Computed properties of InAl5SbAs5 (Pm)

This crystal was built from InAl5Sb6 (Pm; itself made from AlSb by substitution) by replacing 83.3% of the Sb by As in an ordered pattern.

The geometry is from r2SCAN (VASP, 450 eV cutoff) under symmetry constraints. Single-point runs followed with the hybrid HSE06@PBE (GPAW). Values from PBEsol (VASP) follow a separate relaxation.

Computing times, on virtual CPUs of a shared Intel Xeon server
Method | k-points | One run
r2SCAN (VASP) | 3×6×2 | not given
PBEsol (VASP) | 3×6×2 | not given
TPSS (VASP) | 3×6×2 | not given
HSE06@PBE (GPAW) | 2×3×1 | 76 s on 2 CPUs
One run is the wall time to compute the 12-atom cell from scratch, at fixed geometry with those k-points, plus any analysis of its bands, orbitals and charges, which differs between methods.

Spin-orbit coupling is left out of the properties listed below, though the crystal holds Sb.

The crystal is monoclinic (Pm). Its primitive cell in extended XYZ format, in Å:
12
Lattice="7.1377 0 0.0007 0 4.1228 0 -0.0145 0 10.0983" pbc="T T T"
Al 3.584 2.061 0.044
Al 4.842 0 3.319
Al 5.919 2.061 6.667
Al 1.096 2.061 3.325
Al 2.388 0 6.887
In 7.101 0 10.046
As 1.275 2.061 0.877
As 4.669 0 0.874
As 5.926 2.061 4.167
As 7.1 0 7.422
As 3.587 2.061 7.658
Sb 2.396 0 4.258

In has 4 As at 2.61 to 2.62 Å.

Property | r2SCAN | HSE06@PBE | PBEsol
Band gap (eV) | 1.28 | 1.59 | 0.81
Formation energy (eV/atom) | −0.502 | n/a | −0.318
Volume per atom (Å³) | 24.76 | n/a | 24.73
Harmonic-mean electron mass (m_e) | n/a | n/a | 0.123
Harmonic-mean hole mass (m_e) | n/a | n/a | 0.20

In r2SCAN the gap is direct; the valence edge is mainly Sb p and As p; the conduction edge is mainly As s and Al s.

At 0 K, the machine-learned potential PET-MAD-S 1.6 finds no imaginary vibration in a supercell of 24 atoms. Its r2SCAN energy of mixing from InAl5Sb6 and InAl5As6 in the Pm structure is +23 meV/atom.